Relaxed structures: SrY2Al9

One point defect at a time was put into SrY2Al9: Al vacancy (site 1 of 3); Sr vacancy; Y interstitial. The perfect cell has 48 atoms. Its lattice was held, and the atoms relaxed.

A neutral Al vacancy (site 1 of 3) in SrY2Al9 (R-3m), 48-atom cell, relaxed in r2SCAN:
{"group": "R-3m", "cell": {"a": 11.302, "c": 26.337}, "sites": [["Al", "6c", 0, 0, 0.1629], ["Al", "9e", 0, 0.5, 0], ["Al", "18h", 0.0032, 0.5016, 0.8348], ["Al", "18h", 0.0812, 0.1625, 0.2512], ["Al", "18h", 0.0834, 0.1667, 0.0783], ["Al", "36i", 0.0034, 0.2525, 0.5842], ["Sr", "3b", 0, 0, 0.5], ["Sr", "9d", 0, 0.5, 0.5], ["Y", "6c", 0, 0, 0.3583], ["Y", "18h", 0.004, 0.502, 0.3579]]}

A neutral Al vacancy (site 1 of 3) in SrY2Al9 (R-3m), 48-atom cell, relaxed in PBEsol:
{"group": "R-3m", "cell": {"a": 11.24, "c": 26.241}, "sites": [["Al", "6c", 0, 0, 0.1622], ["Al", "9e", 0, 0.5, 0], ["Al", "18h", 0.0039, 0.502, 0.8345], ["Al", "18h", 0.0812, 0.1624, 0.2513], ["Al", "18h", 0.0829, 0.1658, 0.0763], ["Al", "36i", 0.0037, 0.2527, 0.5846], ["Sr", "3b", 0, 0, 0.5], ["Sr", "9d", 0, 0.5, 0.5], ["Y", "6c", 0, 0, 0.3583], ["Y", "18h", 0.0048, 0.5024, 0.358]]}

A neutral Al vacancy (site 1 of 3) in SrY2Al9 (R-3m), 48-atom cell, relaxed in r2SCAN+SOC:
{"group": "R-3m", "cell": {"a": 11.303, "c": 26.333}, "sites": [["Al", "6c", 0, 0, 0.1629], ["Al", "9e", 0, 0.5, 0], ["Al", "18h", 0.0032, 0.5016, 0.8348], ["Al", "18h", 0.0812, 0.1625, 0.2512], ["Al", "18h", 0.0834, 0.1667, 0.0783], ["Al", "36i", 0.0034, 0.2525, 0.5842], ["Sr", "3b", 0, 0, 0.5], ["Sr", "9d", 0, 0.5, 0.5], ["Y", "6c", 0, 0, 0.3583], ["Y", "18h", 0.004, 0.502, 0.3579]]}

A neutral Sr vacancy in SrY2Al9 (R-3m), 48-atom cell, relaxed in r2SCAN:
{"group": "R-3m", "cell": {"a": 11.302, "c": 26.337}, "sites": [["Al", "3b", 0, 0, 0.5], ["Al", "6c", 0, 0, 0.3363], ["Al", "9d", 0, 0.5, 0.5], ["Al", "18h", 0.0357, 0.5178, 0.6644], ["Al", "18h", 0.0826, 0.1652, 0.7493], ["Al", "18h", 0.0858, 0.1716, 0.5829], ["Al", "36i", 0.0048, 0.2551, 0.0864], ["Sr", "9e", 0, 0.5, 0], ["Y", "6c", 0, 0, 0.1396], ["Y", "18h", 0.0017, 0.5009, 0.8573]]}

A neutral Sr vacancy in SrY2Al9 (R-3m), 48-atom cell, relaxed in PBEsol:
{"group": "R-3m", "cell": {"a": 11.24, "c": 26.241}, "sites": [["Al", "3b", 0, 0, 0.5], ["Al", "6c", 0, 0, 0.336], ["Al", "9d", 0, 0.5, 0.5], ["Al", "18h", 0.0324, 0.5162, 0.6645], ["Al", "18h", 0.0824, 0.1648, 0.7499], ["Al", "18h", 0.0857, 0.1714, 0.5826], ["Al", "36i", 0.0048, 0.2552, 0.0867], ["Sr", "9e", 0, 0.5, 0], ["Y", "6c", 0, 0, 0.1397], ["Y", "18h", 0.0014, 0.5007, 0.8573]]}

A neutral Sr vacancy in SrY2Al9 (R-3m), 48-atom cell, relaxed in r2SCAN+SOC:
{"group": "R-3m", "cell": {"a": 11.303, "c": 26.333}, "sites": [["Al", "3b", 0, 0, 0.5], ["Al", "6c", 0, 0, 0.3363], ["Al", "9d", 0, 0.5, 0.5], ["Al", "18h", 0.0357, 0.5178, 0.6644], ["Al", "18h", 0.0826, 0.1652, 0.7493], ["Al", "18h", 0.0858, 0.1716, 0.5829], ["Al", "36i", 0.0048, 0.2552, 0.0864], ["Sr", "9e", 0, 0.5, 0], ["Y", "6c", 0, 0, 0.1396], ["Y", "18h", 0.0017, 0.5009, 0.8573]]}

A neutral Y interstitial in SrY2Al9 (R-3m), 48-atom cell, relaxed in r2SCAN:
{"group": "R3m", "cell": {"a": 11.302, "c": 26.337}, "sites": [["Al", "3a", 0, 0, 0.3374], ["Al", "3a", 0, 0, 0.5001], ["Al", "3a", 0, 0, 0.662], ["Al", "9b", 0.0366, 0.5183, 0.6639], ["Al", "9b", 0.0834, 0.1668, 0.7461], ["Al", "9b", 0.0861, 0.1721, 0.5825], ["Al", "9b", 0.1677, 0.3355, 0.8322], ["Al", "9b", 0.1679, 0.084, 0.2534], ["Al", "9b", 0.1692, 0.0846, 0.4175], ["Al", "9b", 0.1847, 0.3695, 0.6679], ["Al", "18c", 0.0069, 0.2639, 0.0869], ["Al", "18c", 0.0817, 0.4098, 0.578], ["Sr", "3a", 0, 0, 0.0502], ["Sr", "9b", 0.0002, 0.5001, 0.9996], ["Y", "3a", 0, 0, 0.155], ["Y", "3a", 0, 0, 0.8454], ["Y", "3a", 0, 0, 0.9505], ["Y", "9b", 0.0004, 0.5002, 0.1412], ["Y", "9b", 0.0004, 0.5002, 0.8579]]}

A neutral Y interstitial in SrY2Al9 (R-3m), 48-atom cell, relaxed in PBEsol:
{"group": "R3m", "cell": {"a": 11.24, "c": 26.241}, "sites": [["Al", "3a", 0, 0, 0.3372], ["Al", "3a", 0, 0, 0.5001], ["Al", "3a", 0, 0, 0.6623], ["Al", "9b", 0.0347, 0.5174, 0.6639], ["Al", "9b", 0.0833, 0.1665, 0.7465], ["Al", "9b", 0.086, 0.172, 0.5822], ["Al", "9b", 0.1674, 0.0837, 0.2529], ["Al", "9b", 0.1678, 0.3355, 0.8323], ["Al", "9b", 0.1692, 0.0846, 0.4179], ["Al", "9b", 0.1837, 0.3675, 0.6678], ["Al", "18c", 0.0069, 0.2637, 0.0872], ["Al", "18c", 0.0818, 0.4097, 0.5777], ["Sr", "3a", 0, 0, 0.0497], ["Sr", "9b", 0.0002, 0.5001, 0.9996], ["Y", "3a", 0, 0, 0.1547], ["Y", "3a", 0, 0, 0.8453], ["Y", "3a", 0, 0, 0.9505], ["Y", "9b", 0.0002, 0.5001, 0.8581], ["Y", "9b", 0.0007, 0.5003, 0.1411]]}

A neutral Y interstitial in SrY2Al9 (R-3m), 48-atom cell, relaxed in r2SCAN+SOC:
{"group": "R3m", "cell": {"a": 11.303, "c": 26.333}, "sites": [["Al", "3a", 0, 0, 0.3374], ["Al", "3a", 0, 0, 0.5001], ["Al", "3a", 0, 0, 0.662], ["Al", "9b", 0.0366, 0.5183, 0.6639], ["Al", "9b", 0.0834, 0.1668, 0.7461], ["Al", "9b", 0.0861, 0.1722, 0.5825], ["Al", "9b", 0.1677, 0.3355, 0.8322], ["Al", "9b", 0.1679, 0.084, 0.2534], ["Al", "9b", 0.1692, 0.0846, 0.4175], ["Al", "9b", 0.1847, 0.3695, 0.6679], ["Al", "18c", 0.0069, 0.264, 0.0869], ["Al", "18c", 0.0817, 0.4098, 0.578], ["Sr", "3a", 0, 0, 0.0502], ["Sr", "9b", 0.0002, 0.5001, 0.9996], ["Y", "3a", 0, 0, 0.1551], ["Y", "3a", 0, 0, 0.8454], ["Y", "3a", 0, 0, 0.9505], ["Y", "9b", 0.0004, 0.5002, 0.1412], ["Y", "9b", 0.0004, 0.5002, 0.8579]]}
